Relaxed structures: Al2Te2BrI

In Al2Te2BrI, every Al atom was replaced by Ga or In. Each began in the structure of Al2Te2BrI, and the atoms and the lattice relaxed within its symmetry.

Al2Te2BrI (Cm), relaxed in optPBE-vdW (VASP):
{"group": "Cm", "cell": {"a": 15.738, "b": 4.168, "c": 7.437, "beta": 115.96}, "sites": [["Al", "2a", 0.004, 0, 0.9973], ["Al", "2a", 0.1449, 0.5, 0.8804], ["Br", "2a", 0.4441, 0.5, 0.2291], ["I", "2a", 0.2062, 0.5, 0.6195], ["Te", "2a", 0.1948, 0, 0.1364], ["Te", "2a", 0.4551, 0, 0.7407]]}

Ga2Te2BrI (Cm), relaxed in optPBE-vdW (VASP):
{"group": "Cm", "cell": {"a": 15.669, "b": 4.207, "c": 7.301, "beta": 116.03}, "sites": [["Br", "2a", 0.4412, 0.5, 0.2432], ["Ga", "2a", 0.0041, 0, 0.0029], ["Ga", "2a", 0.1454, 0.5, 0.8748], ["I", "2a", 0.2081, 0.5, 0.6051], ["Te", "2a", 0.1966, 0, 0.1362], ["Te", "2a", 0.4538, 0, 0.7412]]}

Ga2Te2BrI (Cm), relaxed in LDA (CP2K):
{"group": "Cm", "cell": {"a": 15.001, "b": 4.091, "c": 6.977, "beta": 116.47}, "sites": [["Br", "2a", 0.061, 0, 0.7472], ["Ga", "2a", 0.3542, 0, 0.1276], ["Ga", "2a", 0.4958, 0.5, 0.9931], ["I", "2a", 0.291, 0, 0.4071], ["Te", "2a", 0.0495, 0.5, 0.2629], ["Te", "2a", 0.2994, 0.5, 0.8588]]}

In2Te2BrI (Cm), relaxed in rVV10 (our DFT code):
{"group": "Cm", "cell": {"a": 15.33, "b": 4.489, "c": 7.294, "beta": 115.84}, "sites": [["Br", "2a", 0.4421, 0.5, 0.5988], ["I", "2a", 0.2024, 0.5, 0.8471], ["In", "2a", 0.0075, 0, 0.9895], ["In", "2a", 0.1443, 0.5, 0.4325], ["Te", "2a", 0.2119, 0, 0.2802], ["Te", "2a", 0.4409, 0, 0.1468]]}

In2Te2BrI (Cm), relaxed in r2SCAN+D3(BJ) (our DFT code):
{"group": "Cm", "cell": {"a": 15.553, "b": 4.394, "c": 7.412, "beta": 116.25}, "sites": [["Br", "2a", 0.4393, 0.5, 0.6226], ["I", "2a", 0.2057, 0.5, 0.8244], ["In", "2a", 0.0037, 0, 0.9984], ["In", "2a", 0.148, 0.5, 0.4241], ["Te", "2a", 0.2052, 0, 0.261], ["Te", "2a", 0.4472, 0, 0.1643]]}

In2Te2BrI (Cm), relaxed in optPBE-vdW (VASP):
{"group": "Cm", "cell": {"a": 15.908, "b": 4.476, "c": 7.5, "beta": 116.46}, "sites": [["Br", "2a", 0.4398, 0.5, 0.618], ["I", "2a", 0.2065, 0.5, 0.8295], ["In", "2a", 0.0039, 0, 0.997], ["In", "2a", 0.1471, 0.5, 0.4256], ["Te", "2a", 0.2047, 0, 0.2622], ["Te", "2a", 0.447, 0, 0.1625]]}

In2Te2BrI (Cm), relaxed in LDA (CP2K):
{"group": "Cm", "cell": {"a": 14.993, "b": 4.363, "c": 7.121, "beta": 115.78}, "sites": [["Br", "2a", 0.4424, 0.5, 0.5973], ["I", "2a", 0.201, 0.5, 0.8492], ["In", "2a", 0.0102, 0, 0.9896], ["In", "2a", 0.1422, 0.5, 0.4323], ["Te", "2a", 0.2122, 0, 0.2835], ["Te", "2a", 0.4411, 0, 0.1429]]}

Ga2Te2BrI (Cm), held on the lattice of Al2Te2BrI, relaxed in HSE06+D3 (VASP):
{"group": "Cm", "cell": {"a": 15.671, "b": 4.111, "c": 7.458, "beta": 113.82}, "sites": [["Br", "2a", 0.4408, 0.5, 0.2307], ["Ga", "2a", 0.0035, 0, 0.9993], ["Ga", "2a", 0.1454, 0.5, 0.8768], ["I", "2a", 0.2103, 0.5, 0.6199], ["Te", "2a", 0.1896, 0, 0.1248], ["Te", "2a", 0.4596, 0, 0.7518]]}

Ga2Te2BrI (Cm), held on the lattice of Al2Te2BrI, relaxed in rVV10 (our DFT code):
{"group": "Cm", "cell": {"a": 15.449, "b": 4.163, "c": 7.262, "beta": 116.98}, "sites": [["Br", "2a", 0.4399, 0.5, 0.2465], ["Ga", "2a", 0.0037, 0, 0.0046], ["Ga", "2a", 0.1467, 0.5, 0.8749], ["I", "2a", 0.2072, 0.5, 0.5985], ["Te", "2a", 0.2012, 0, 0.1432], ["Te", "2a", 0.4504, 0, 0.7357]]}

Ga2Te2BrI (Cm), held on the lattice of Al2Te2BrI, relaxed in r2SCAN+D3(BJ) (our DFT code):
{"group": "Cm", "cell": {"a": 15.497, "b": 4.108, "c": 7.334, "beta": 116.34}, "sites": [["Br", "2a", 0.0591, 0, 0.7681], ["Ga", "2a", 0.3536, 0, 0.1204], ["Ga", "2a", 0.4966, 0.5, 0.0015], ["I", "2a", 0.2922, 0, 0.3846], ["Te", "2a", 0.045, 0.5, 0.2588], ["Te", "2a", 0.3044, 0.5, 0.8632]]}

Ga2Te2BrI (Cm), held on the lattice of Al2Te2BrI, relaxed in optPBE-vdW (VASP):
{"group": "Cm", "cell": {"a": 15.737, "b": 4.168, "c": 7.438, "beta": 115.96}, "sites": [["Br", "2a", 0.441, 0.5, 0.2362], ["Ga", "2a", 0.0039, 0, 0.0009], ["Ga", "2a", 0.1458, 0.5, 0.8768], ["I", "2a", 0.2081, 0.5, 0.6118], ["Te", "2a", 0.1958, 0, 0.1359], ["Te", "2a", 0.4546, 0, 0.7419]]}

Ga2Te2BrI (Cm), held on the lattice of Al2Te2BrI, relaxed in LDA (CP2K):
{"group": "Cm", "cell": {"a": 15.063, "b": 4.063, "c": 7.142, "beta": 116.21}, "sites": [["Br", "2a", 0.4375, 0.5, 0.2419], ["Ga", "2a", 0.0033, 0, 0.0033], ["Ga", "2a", 0.1471, 0.5, 0.8763], ["I", "2a", 0.2098, 0.5, 0.6023], ["Te", "2a", 0.1993, 0, 0.141], ["Te", "2a", 0.4521, 0, 0.7386]]}
